Relaxed structures: K4NaCl5

Films of K4NaCl5 with (001) faces were cut to different thicknesses. Each has the bulk's composition, and bare surfaces. The in-plane lattice was held at the bulk's, and all atoms relaxed.

The (001) surface of K4NaCl5 (I4/m), 6.1 Å film, relaxed in PBEsol (GPAW):
20
Lattice="9.6314 0 0 0 9.6314 0 0 0 16.0674" pbc="T T F"
Cl 0 0 6.506
K 2.913 0.942 6.5
Cl 5.736 2.075 6.501
K 8.689 2.913 6.5
Cl 2.075 3.896 6.501
Cl 7.557 5.736 6.501
K 0.942 6.718 6.5
Cl 3.896 7.557 6.501
K 6.718 8.689 6.5
Na 4.816 4.816 6.778
Na 0 0 9.29
Cl 2.741 0.92 9.567
K 5.758 1.902 9.568
Cl 8.712 2.741 9.567
K 1.902 3.874 9.568
Cl 4.816 4.816 9.562
K 7.729 5.758 9.568
Cl 0.92 6.891 9.567
K 3.874 7.729 9.568
Cl 6.891 8.712 9.567

The (001) surface of K4NaCl5 (I4/m), 9.2 Å film, relaxed in PBEsol (GPAW):
30
Lattice="9.6314 0 0 0 9.6314 0 0 0 19.1349" pbc="T T F"
K 2.905 0.935 6.499
Cl 5.732 2.081 6.475
K 8.696 2.905 6.499
Cl 2.081 3.899 6.475
Cl 7.551 5.732 6.475
K 0.935 6.727 6.499
Cl 3.899 7.551 6.475
K 6.727 8.696 6.499
Cl 0 0 6.649
Na 4.816 4.816 6.73
Na 0 0 9.567
Cl 2.769 0.914 9.567
K 5.761 1.922 9.567
Cl 8.717 2.769 9.567
K 1.922 3.87 9.567
Cl 4.816 4.816 9.567
K 7.71 5.761 9.567
Cl 0.914 6.862 9.567
K 3.87 7.71 9.567
Cl 6.862 8.717 9.567
Na 4.816 4.816 12.405
Cl 0 0 12.485
K 2.905 0.935 12.636
K 8.696 2.905 12.636
K 0.935 6.727 12.636
K 6.727 8.696 12.636
Cl 5.732 2.081 12.659
Cl 2.081 3.899 12.659
Cl 7.551 5.732 12.659
Cl 3.899 7.551 12.659

The (001) surface of K4NaCl5 (I4/m), 12.3 Å film, relaxed in PBEsol (GPAW):
40
Lattice="9.6314 0 0 0 9.6314 0 0 0 22.2023" pbc="T T F"
K 2.906 0.936 6.487
Cl 5.732 2.081 6.474
K 8.696 2.906 6.487
Cl 2.081 3.899 6.474
Cl 7.551 5.732 6.474
K 0.936 6.726 6.487
Cl 3.899 7.551 6.474
K 6.726 8.696 6.487
Cl 0 0 6.615
Na 4.816 4.816 6.758
Na 0 0 9.504
Cl 2.751 0.906 9.554
K 5.752 1.929 9.56
Cl 8.725 2.751 9.554
K 1.929 3.88 9.56
Cl 4.816 4.816 9.6
K 7.702 5.752 9.56
Cl 0.906 6.88 9.554
K 3.88 7.702 9.56
Cl 6.88 8.725 9.554
Cl 0 0 12.603
K 2.886 0.936 12.642
Cl 5.722 2.064 12.648
K 8.695 2.886 12.642
Cl 2.064 3.909 12.648
Cl 7.567 5.722 12.648
K 0.936 6.745 12.642
Cl 3.909 7.567 12.648
K 6.745 8.695 12.642
Na 4.816 4.816 12.698
Na 0 0 15.445
Cl 4.816 4.816 15.587
Cl 2.735 0.916 15.729
K 5.751 1.91 15.715
Cl 8.715 2.735 15.729
K 1.91 3.88 15.715
K 7.721 5.751 15.715
Cl 0.916 6.896 15.729
K 3.88 7.721 15.715
Cl 6.896 8.715 15.729
